Crystal record: Ti5NiBPb2 (Amm2)

This crystal was built from Ti6BSi2 (P-62m) by replacing 16.7% of the Ti by Ni in an ordered pattern, then replacing Si by Pb.

Method
We optimised the atoms and lattice with plane-wave PBEsol in GPAW, keeping the symmetry. We then ran MS2 (VASP) and PBE (VASP) on the result. For comparison we relaxed it with the machine-learned potential MACE-MPA-0.

Computing times, on virtual CPUs of a shared server
Method | k-points | One run
PBEsol (GPAW) | 6×6×9 | 6.5 min on 8 CPUs
PBE (VASP) | 6×6×9 | not given
MS2 (VASP) | 6×6×9 | not given
MACE-MPA-0 | n/a | under 1 s on 1 CPU
One run is the wall time to compute the 9-atom cell from scratch, at fixed geometry with those k-points, plus any analysis of its bands, orbitals and charges, which differs between methods.

The density of states is a broadened average over interpolated bands, and can be 20% or more from the value at the Fermi level itself. The spins were started parallel, and another order may lie lower.

Properties
Property | Method and value
Formation energy (eV/atom) | PBEsol gives −0.226, MACE-MPA-0 gives −0.200
Spin moment per atom (μB) | PBEsol gives 0.18, MS2 gives 0.31, PBE gives 0.23
Volume per atom (Å³) | PBEsol gives 16.33, MACE-MPA-0 gives 16.71
Bulk modulus (GPa) | MACE-MPA-0 gives 113
Density of states within 0.4 eV of E_F (states/eV per atom) | PBEsol gives 1.10, MS2 gives 0.87, PBE gives 1.06

It has no band gap in PBEsol, and the states at the Fermi level are mainly Ti d. Local-orbital LDA in the program CP2K disagrees on the spin moment per atom, giving 0.00 μB.

Stability
At 0 K, MACE-MPA-0 finds no imaginary vibration in a supercell of 36 atoms.

Structure
The crystal is orthorhombic (Amm2). Its primitive cell in extended XYZ format, in Å:
9
Lattice="0 0 7.1124 0 6.0155 -3.5562 -3.4352 0 0" pbc="T T T"
B 0 0 0.064
Pb -1.718 4.089 -0.023
Pb -1.718 1.927 3.533
Ni -1.718 0 1.373
Ti -1.718 4.651 2.789
Ti -1.718 1.365 -0.767
Ti 0 0 4.676
Ti 0 2.119 1.291
Ti 0 3.897 -2.266